Relaxed structures: AlN

Shear strain was applied to AlN between [110] and [001]. The strain is the decrease of the right angle between them, in hundredths of a radian. Only the atoms relaxed in the strained cells.

AlN (Fm-3m), +1.2% shear strain between [110] and [001], relaxed in r2SCAN (VASP):
{"group": "C2/m", "cell": {"a": 4.913, "b": 2.852, "c": 2.852, "beta": 124.81}, "sites": [["Al", "2a", 0, 0, 0], ["N", "2d", 0, 0.5, 0.5]]}

AlN (Fm-3m), +1.2% shear strain between [110] and [001], relaxed in PBEsol (Quantum ESPRESSO):
{"group": "C2/m", "cell": {"a": 4.924, "b": 2.859, "c": 2.859, "beta": 124.81}, "sites": [["Al", "2a", 0, 0, 0], ["N", "2d", 0, 0.5, 0.5]]}

AlN (Fm-3m), +1.2% shear strain between [110] and [001], relaxed in LDA (GPAW):
{"group": "C2/m", "cell": {"a": 4.896, "b": 2.843, "c": 2.843, "beta": 124.81}, "sites": [["Al", "2a", 0, 0, 0], ["N", "2d", 0, 0.5, 0.5]]}

AlN (Fm-3m), +1.2% shear strain between [110] and [001], relaxed in AM05 (SIESTA):
{"group": "C2/m", "cell": {"a": 4.934, "b": 2.865, "c": 2.865, "beta": 124.81}, "sites": [["Al", "2a", 0, 0, 0], ["N", "2d", 0, 0.5, 0.5]]}

AlN (Fm-3m), +2.4% shear strain between [110] and [001], relaxed in r2SCAN (VASP):
{"group": "C2/m", "cell": {"a": 4.885, "b": 2.852, "c": 2.853, "beta": 124.35}, "sites": [["Al", "2a", 0, 0, 0], ["N", "2d", 0, 0.5, 0.5]]}

AlN (Fm-3m), +2.4% shear strain between [110] and [001], relaxed in PBEsol (Quantum ESPRESSO):
{"group": "C2/m", "cell": {"a": 4.896, "b": 2.859, "c": 2.859, "beta": 124.35}, "sites": [["Al", "2a", 0, 0, 0], ["N", "2d", 0, 0.5, 0.5]]}

AlN (Fm-3m), +2.4% shear strain between [110] and [001], relaxed in LDA (GPAW):
{"group": "C2/m", "cell": {"a": 4.868, "b": 2.843, "c": 2.843, "beta": 124.35}, "sites": [["Al", "2a", 0, 0, 0], ["N", "2d", 0, 0.5, 0.5]]}

AlN (Fm-3m), +2.4% shear strain between [110] and [001], relaxed in AM05 (SIESTA):
{"group": "C2/m", "cell": {"a": 4.906, "b": 2.865, "c": 2.865, "beta": 124.35}, "sites": [["Al", "2a", 0, 0, 0], ["N", "2d", 0, 0.5, 0.5]]}

AlN (Fm-3m), +3.6% shear strain between [110] and [001], relaxed in r2SCAN (VASP):
{"group": "C2/m", "cell": {"a": 4.857, "b": 2.852, "c": 2.853, "beta": 123.88}, "sites": [["Al", "2a", 0, 0, 0], ["N", "2d", 0, 0.5, 0.5]]}

AlN (Fm-3m), +3.6% shear strain between [110] and [001], relaxed in PBEsol (Quantum ESPRESSO):
{"group": "C2/m", "cell": {"a": 4.868, "b": 2.859, "c": 2.86, "beta": 123.88}, "sites": [["Al", "2a", 0, 0, 0], ["N", "2d", 0, 0.5, 0.5]]}

AlN (Fm-3m), +3.6% shear strain between [110] and [001], relaxed in LDA (GPAW):
{"group": "C2/m", "cell": {"a": 4.841, "b": 2.843, "c": 2.843, "beta": 123.88}, "sites": [["Al", "2a", 0, 0, 0], ["N", "2d", 0, 0.5, 0.5]]}

AlN (Fm-3m), +3.6% shear strain between [110] and [001], relaxed in AM05 (SIESTA):
{"group": "C2/m", "cell": {"a": 4.878, "b": 2.865, "c": 2.866, "beta": 123.88}, "sites": [["Al", "2a", 0, 0, 0], ["N", "2d", 0, 0.5, 0.5]]}
